Monoclinic HfTi3Se8 from first principles

HfTi3Se8 was derived from HfTi3O8 (C2/m; itself made from TiO2 by substitution) by replacing O by Se.

The geometry is from r2SCAN (VASP, 520 eV cutoff) under symmetry constraints. Single-point runs followed with LDA (Quantum ESPRESSO). Values from PBEsol (VASP) and the machine-learned potential MACE-MPA-0 follow a separate relaxation.

Computing times, on virtual CPUs of a shared Intel Xeon server
Method | k-points | One run
r2SCAN (VASP) | 5×5×6 | not given
r2SCAN (GPAW) | 5×5×6 | 19 min on 8 CPUs
PBEsol (VASP) | 5×5×6 | not given
LDA (Quantum ESPRESSO) | 5×5×6 | not given
SCAN (VASP) | 5×5×6 | not given
MACE-MPA-0 | n/a | under 1 s on 1 CPU
One run is the wall time to compute the 12-atom cell from scratch, at fixed geometry with those k-points, plus any analysis of its bands, orbitals and charges, which differs between methods.

The density of states is a broadened average over interpolated bands, and can be 20% or more from the value at the Fermi level itself.

The crystal is monoclinic (C2/m). Its primitive cell in extended XYZ format, in Å:
12
Lattice="5.7957 -3.6359 0.0058 5.7957 3.6359 0.0058 0.0052 0 6.4747" pbc="T T T"
Se 7.268 -1.881 4.282
Se 7.253 0 0.981
Se 4.344 0 5.506
Se 4.328 -1.881 2.204
Se 7.268 1.881 4.282
Se 1.477 0 1.027
Se 10.12 0 5.46
Se 4.328 1.881 2.204
Ti 2.898 -1.818 0.003
Ti 0.003 0 3.237
Ti 2.898 1.818 0.003
Hf 5.798 0 3.243

Method | Formation energy (eV/atom) | Volume per atom (Å³) | Bulk modulus (GPa) | Density of states within 0.4 eV of E_F (states/eV per atom)
r2SCAN | −1.229 | 22.74 | n/a | 0.19
PBEsol | −1.054 | 21.58 | n/a | 0.30
MACE-MPA-0 | −1.019 | 22.88 | 44 | n/a
LDA | n/a | n/a | n/a | 0.30

It has no band gap in r2SCAN, and the states at the Fermi level are mainly Ti d. The tight-binding model GFN1-xTB disagrees on the density of states within 0.4 eV of E_F, giving 1.62 states/eV per atom.

At 0 K, MACE-MPA-0 finds no imaginary vibration at the zone centre.